Trigonal NbMoSeTe3 from first principles

This crystal was modelled from WMoSeTe3 (P3m1; itself made from MoTe2 by substitution) by replacing W by Nb.

How was it computed?
Structure relaxed by rev-vdW-DF2 in the program VASP. Also run on that structure: r2SCAN (GPAW).

Computing times, on virtual CPUs of a shared server
Method | k-points | One run
rev-vdW-DF2 (VASP) | 13×13×3 | not given
r2SCAN (GPAW) | 13×13×3 | 6.5 min on 2 CPUs
One run is the wall time to compute the 6-atom cell from scratch, at fixed geometry with those k-points, plus any analysis of its bands, orbitals and charges, which differs between methods.

The density of states is a broadened average over interpolated bands, and can be 20% or more from the value at the Fermi level itself.

Where are the atoms?
data_NbMoSeTe3
_symmetry_space_group_name_H-M 'P3m1'
_symmetry_Int_Tables_number 156
_cell_length_a 3.533
_cell_length_b 3.533
_cell_length_c 13.742
_cell_angle_alpha 90
_cell_angle_beta 90
_cell_angle_gamma 120
loop_
_atom_site_label
_atom_site_fract_x
_atom_site_fract_y
_atom_site_fract_z
Se1 0.3333 0.6667 0.6242
Mo1 0.6667 0.3333 0.739
Te1 0.6667 0.3333 0.1165
Te2 0.6667 0.3333 0.3928
Te3 0.3333 0.6667 0.8726
Nb1 0.3333 0.6667 0.2548

What does the calculation predict?
Property | Method and value
Formation energy (eV/atom) | rev-vdW-DF2 gives −0.411
Volume per atom (Å³) | rev-vdW-DF2 gives 24.75
Density of states at E_F (states/eV per atom) | rev-vdW-DF2 gives 0.67, r2SCAN gives 0.57

It has no band gap in rev-vdW-DF2, and the states at the Fermi level are mainly Nb d and Te p.